Monoclinic SnGePb4 from first principles

This crystal was derived from SnGeSi4 (Cm; itself made from Si by substitution) by replacing Si by Pb.

r2SCAN: meta-GGA DFT (VASP), gave the structure
PBEsol: plane-wave DFT (GPAW), relaxed for itself
PET-OMAD-S: machine-learned potential, relaxed for itself

Computing times, on virtual CPUs of a shared Intel Xeon server
Method | k-points | One run
r2SCAN (VASP) | 9×7×9 | not given
r2SCAN (GPAW) | 9×7×9 | 21 min on 8 CPUs
PBEsol (GPAW) | 9×7×9 | 7.4 min on 8 CPUs
MS1 (VASP) | 9×7×9 | not given
SCAN (VASP) | 9×7×9 | not given
HSE06 (VASP) | 5×4×5 | not given
PET-OMAD-S | n/a | under 1 s on 1 CPU
One run is the wall time to compute the 6-atom cell from scratch, at fixed geometry with those k-points, plus any analysis of its bands, orbitals and charges, which differs between methods.

The density of states is a broadened average over interpolated bands, and can be 20% or more from the value at the Fermi level itself.

The crystal is monoclinic (Cm). Its primitive cell in POSCAR format:
SnGePb4
1.0
0 4.6896 0
-2.8692 0 6.0883
7.8525 -2.3448 -0.0179
Pb Ge Sn
4 1 1
Direct
0.5106 0.2445 0.0213
0.9976 0.5056 0.9953
0.1672 0.9431 0.3343
0.3324 0.8263 0.6647
0.6705 0.1735 0.3409
0.8217 0.557 0.6435

Method | Formation energy (eV/atom) | Volume per atom (Å³) | Bulk modulus (GPa) | Density of states at E_F (states/eV per atom)
r2SCAN | 0.169 | 37.33 | n/a | 0.20
PBEsol | 0.240 | 36.44 | n/a | 0.21
PET-OMAD-S | 0.221 | 36.86 | 34 | n/a

It has no band gap in r2SCAN.

At 0 K, PET-OMAD-S finds no imaginary vibration in a supercell of 48 atoms. In r2SCAN it is unstable against its elements.